Relaxed structures: Ga4Al2P5N

One point defect at a time was put into Ga4Al2P5N: Ga vacancy (next to 4 P); Al interstitial; Ga interstitial. The perfect cell has 36 atoms. Its lattice was held, and the atoms relaxed.

A neutral Ga vacancy (next to 4 P) in Ga4Al2P5N (C2), 36-atom cell, relaxed in r2SCAN:
35
Lattice="-0.0027 -7.4998 0 -5.6162 1.8729 -7.8641 5.6162 -1.8729 -7.8641" pbc="T T T"
P -0.322 -5.619 -14.539
P 0.004 -1.847 -14.477
Ga 1.586 -5.596 -13.109
Ga -1.9 -1.775 -13.056
P 1.825 -7.511 -11.752
P -1.831 -3.807 -11.741
P 1.824 -3.767 -11.697
P -1.852 0.144 -11.683
Ga 3.73 -7.317 -10.381
Ga 3.761 -3.945 -10.413
Ga -3.683 -3.938 -10.321
Ga -0.033 -3.543 -10.287
Ga -0.026 -0.207 -10.292
Ga -3.73 0.199 -10.31
N 3.752 -5.601 -9.199
P 3.738 -1.901 -9.218
N -3.756 -5.617 -9.1
P 0.014 -5.635 -9.093
P -3.756 -1.889 -9.088
N 0.003 -1.883 -9.075
Al -5.413 -5.603 -8.059
Al 2.179 -5.623 -8.066
Al 1.66 -1.857 -8.057
Al -2.132 -5.618 -8.019
Al 5.307 -5.595 -8.044
Al -1.619 -1.91 -8.007
P 2.114 -7.504 -6.662
P 1.898 -3.745 -6.676
P -1.789 -0.011 -6.651
P -1.981 -3.766 -6.564
Ga 0.125 -7.468 -5.266
Ga 0.035 -3.828 -5.275
Ga -3.67 -0.065 -5.255
P 0.047 -1.897 -3.916
P 0.043 -5.641 -3.828

A neutral Ga vacancy (next to 4 P) in Ga4Al2P5N (C2), 36-atom cell, relaxed in PBEsol:
35
Lattice="-0.0027 -7.4844 0 -5.6118 1.8691 -7.8392 5.6118 -1.8691 -7.8392" pbc="T T T"
P -0.602 -5.618 -14.471
P -0.005 -1.84 -14.424
Ga 1.448 -5.597 -13.068
Ga -1.895 -1.762 -12.954
P 1.791 -7.503 -11.724
P -1.816 -3.841 -11.706
P 1.796 -3.763 -11.682
P -1.844 0.215 -11.645
Ga 3.725 -7.288 -10.39
Ga -3.664 -3.923 -10.269
Ga -3.718 0.184 -10.252
Ga -0.027 -3.536 -10.229
Ga -0.044 -0.211 -10.237
P 3.723 -1.911 -9.261
N 3.76 -5.58 -9.227
N -3.78 -5.595 -9.052
P 0.028 -5.622 -9.029
P -3.761 -1.887 -9.021
N 0.016 -1.87 -9.021
Al 2.209 -5.609 -8.057
Al -5.459 -5.586 -8.04
Al -2.144 -5.601 -7.986
Al 5.285 -5.593 -8.023
Al -1.613 -1.914 -7.961
Al 1.698 -1.84 -8.032
P 1.92 -3.733 -6.655
P 2.384 -7.486 -6.623
P -1.723 -0.001 -6.623
P -2.047 -3.758 -6.521
Ga 0.025 -3.831 -5.29
Ga -3.646 -0.066 -5.258
Ga 0.217 -7.458 -5.247
P 0.083 -1.907 -3.929
P 0.072 -5.627 -3.825
Ga -1.849 -2.09 -2.604

A neutral Al interstitial in Ga4Al2P5N (C2), 36-atom cell, relaxed in r2SCAN:
37
Lattice="-0.0027 -7.4998 0 -5.6162 1.8729 -7.8641 5.6162 -1.8729 -7.8641" pbc="T T T"
P -0.002 -5.625 -14.607
P -0.001 -1.875 -14.56
P 1.878 -7.496 -11.825
P -1.883 -3.753 -11.825
P 1.895 -3.752 -11.773
P -1.897 0.003 -11.773
Ga 3.753 -7.339 -10.425
Ga -3.757 -3.911 -10.425
Ga -0.01 -3.544 -10.417
Ga 0.008 -0.205 -10.417
Ga 3.683 -3.924 -10.287
Ga -3.684 0.174 -10.287
N 3.869 -5.663 -9.237
N -3.874 -5.586 -9.237
P -0.002 -5.625 -9.247
P -3.682 -1.905 -9.183
N -0.001 -1.875 -9.223
P 3.681 -1.845 -9.183
Al 2.278 -5.669 -8.258
Al -2.282 -5.581 -8.258
Al -1.581 -1.9 -8.122
Al 1.579 -1.85 -8.122
Al -0.002 -5.625 -6.804
P 1.808 -3.782 -6.76
P -1.809 0.032 -6.76
P 1.791 -7.48 -6.672
P -1.795 -3.77 -6.672
Ga 3.78 -7.532 -5.327
Ga -3.784 -3.718 -5.327
Ga 3.688 -3.716 -5.333
Ga -3.689 -0.033 -5.333
Ga 0.071 -3.584 -5.141
Ga -0.072 -0.166 -5.141
P -0.002 -5.625 -3.973
P -0.001 -1.875 -3.649
Al 0.17 -7.504 -0.256
Al -0.174 -3.746 -0.256

A neutral Al interstitial in Ga4Al2P5N (C2), 36-atom cell, relaxed in PBEsol:
37
Lattice="-0.0027 -7.4844 0 -5.6118 1.8691 -7.8392 5.6118 -1.8691 -7.8392" pbc="T T T"
P -0.002 -5.613 -14.573
P -0.001 -1.871 -14.513
P 1.875 -7.479 -11.796
P -1.879 -3.747 -11.796
P 1.889 -3.745 -11.738
P -1.891 0.003 -11.738
Ga 3.755 -7.323 -10.411
Ga -3.759 -3.904 -10.411
Ga -0.014 -3.538 -10.384
Ga 0.013 -0.204 -10.384
Ga 3.655 -3.921 -10.236
Ga -3.656 0.178 -10.236
N 3.862 -5.665 -9.223
N -3.866 -5.562 -9.223
P -0.002 -5.613 -9.209
N -0.001 -1.871 -9.212
P -3.675 -1.909 -9.148
P 3.674 -1.833 -9.148
Al 2.273 -5.68 -8.232
Al -2.277 -5.547 -8.232
Al -1.569 -1.901 -8.097
Al 1.568 -1.841 -8.097
Al -0.002 -5.613 -6.744
P 1.802 -3.78 -6.747
P -1.803 0.038 -6.747
P 1.775 -7.471 -6.634
P -1.779 -3.755 -6.634
Ga 3.777 -7.517 -5.32
Ga -3.781 -3.709 -5.32
Ga 3.678 -3.709 -5.323
Ga -3.68 -0.033 -5.323
Ga 0.085 -3.536 -5.11
Ga -0.086 -0.207 -5.11
P -0.002 -5.613 -3.989
P -0.001 -1.871 -3.578
Al 0.176 -7.493 -0.266
Al -0.18 -3.734 -0.266

A neutral Ga interstitial in Ga4Al2P5N (C2), 36-atom cell, relaxed in r2SCAN:
37
Lattice="-0.0027 -7.4998 0 -5.6162 1.8729 -7.8641 5.6162 -1.8729 -7.8641" pbc="T T T"
P -0.002 -5.625 -14.544
P -0.001 -1.875 -14.493
P 1.879 -7.478 -11.757
P -1.884 -3.772 -11.757
P 1.87 -3.761 -11.679
P -1.872 0.011 -11.679
Ga -0.002 -5.625 -11.625
Ga 3.728 -7.313 -10.302
Ga -3.732 -3.937 -10.302
Ga 3.773 -3.927 -10.315
Ga -3.774 0.177 -10.315
Ga -0.039 -3.421 -10.189
Ga 0.038 -0.329 -10.189
N -3.763 -5.633 -9.139
P -0.002 -5.625 -9.136
N 3.759 -5.617 -9.139
P -3.73 -1.878 -9.13
P 3.728 -1.872 -9.13
N -0.001 -1.875 -8.981
Al -5.378 -5.638 -8.063
Al -2.153 -5.641 -8.092
Al 2.149 -5.609 -8.092
Al 5.374 -5.611 -8.063
Al -1.652 -1.864 -7.987
Al 1.651 -1.886 -7.987
P 1.732 -7.456 -6.705
P -1.737 -3.793 -6.705
P 1.907 -3.774 -6.654
P -1.909 0.024 -6.654
Ga 3.606 -7.57 -5.403
Ga -3.611 -3.68 -5.403
Ga -0.098 -7.435 -5.227
Ga 0.094 -3.815 -5.227
Ga 3.736 -3.702 -5.247
Ga -3.737 -0.048 -5.247
P -0.001 -1.875 -3.899
P -0.002 -5.625 -3.797

A neutral Ga interstitial in Ga4Al2P5N (C2), 36-atom cell, relaxed in PBEsol:
37
Lattice="-0.0027 -7.4844 0 -5.6118 1.8691 -7.8392 5.6118 -1.8691 -7.8392" pbc="T T T"
P -0.002 -5.613 -14.48
P -0.001 -1.871 -14.442
P 1.878 -7.452 -11.728
P -1.882 -3.775 -11.728
Ga -0.002 -5.613 -11.616
P 1.864 -3.76 -11.632
P -1.865 0.018 -11.632
Ga 3.718 -7.293 -10.266
Ga -3.722 -3.934 -10.266
Ga 3.773 -3.919 -10.278
Ga -3.774 0.177 -10.278
Ga -0.051 -3.418 -10.157
Ga 0.05 -0.324 -10.157
N -3.764 -5.622 -9.118
P -0.002 -5.613 -9.107
N 3.76 -5.604 -9.118
P -3.726 -1.878 -9.094
P 3.724 -1.864 -9.094
N -0.001 -1.871 -8.96
Al -2.154 -5.634 -8.075
Al 2.15 -5.592 -8.075
Al -5.371 -5.625 -8.034
Al 5.367 -5.601 -8.034
Al -1.647 -1.858 -7.964
Al 1.645 -1.884 -7.964
P 1.701 -7.433 -6.694
P -1.705 -3.794 -6.694
P 1.912 -3.767 -6.629
P -1.913 0.025 -6.629
Ga 3.574 -7.564 -5.401
Ga -3.578 -3.663 -5.401
Ga -0.11 -7.415 -5.201
Ga 0.106 -3.812 -5.201
Ga 3.737 -3.691 -5.222
Ga -3.739 -0.051 -5.222
P -0.001 -1.871 -3.886
P -0.002 -5.613 -3.77
